Computed properties of Ba5Sr4Mg (P4/mmm)

The starting structure is a calculated one from the Alexandria database (agm006086121).

How was it computed?
We optimised the atoms and lattice with plane-wave r2SCAN in our DFT code, keeping the symmetry. We then ran the hybrid HSE06 (our DFT code) on the result. For comparison we relaxed it with PBEsol (our DFT code) and the machine-learned potential SevenNet-l3i5.

Computing times, on virtual CPUs of a shared AMD EPYC server
Method | k-points | One run
r2SCAN (our DFT code) | 8×8×1 | 56 s on 1 CPU
r2SCAN (VASP) | 8×8×1 | not given
PBEsol (our DFT code) | 8×8×1 | 32 s on 1 CPU
r2SCAN+SOC (our DFT code) | 8×8×1 | 63 s on 2 CPUs
HSE06 (our DFT code) | 8×8×1 | 49 s on 6 CPUs
SevenNet-l3i5 | n/a | under 1 s on 1 CPU
One run is the wall time to compute the 10-atom cell from scratch, at fixed geometry with those k-points, plus any analysis of its bands, orbitals and charges, which differs between methods.

HSE06 tends to make a metal's bands too wide and its moments too large, so a GGA is often nearer to measurement. The density of states is a broadened average over interpolated bands, and can be 20% or more from the value at the Fermi level itself.

What does the calculation predict?
Property | r2SCAN | HSE06 | PBEsol | SevenNet-l3i5
Formation energy (eV/atom) | −0.001 | n/a | −0.003 | −0.032
Volume per atom (Å³) | 58.05 | n/a | 52.67 | 57.37
Bulk modulus (GPa) | n/a | n/a | 11 | 12
Density of states at E_F (states/eV per atom) | 1.28 | 0.98 | 1.46 | n/a
Shear modulus (GPa) | n/a | n/a | 6 | 6
Debye temperature from elasticity (K) | n/a | n/a | 115 | 116
Highest phonon at Γ (cm⁻¹) | n/a | n/a | 162 | 150

It has no band gap in r2SCAN. It has none in HSE06 either.

What is known of its stability?
At 0 K, PBEsol finds no imaginary vibration at the zone centre.

Where are the atoms?
The crystal is tetragonal (P4/mmm). Its primitive cell in extended XYZ format, in Å:
10
Lattice="4.454 0 0 0 4.454 0 0 0 29.263" pbc="T T T"
Mg 2.227 2.227 14.632
Sr 2.227 2.227 3.122
Sr 2.227 2.227 26.141
Sr 2.227 2.227 9.388
Sr 2.227 2.227 19.875
Ba 0 0 0
Ba 0 0 6.252
Ba 0 0 23.011
Ba 0 0 12.567
Ba 0 0 16.696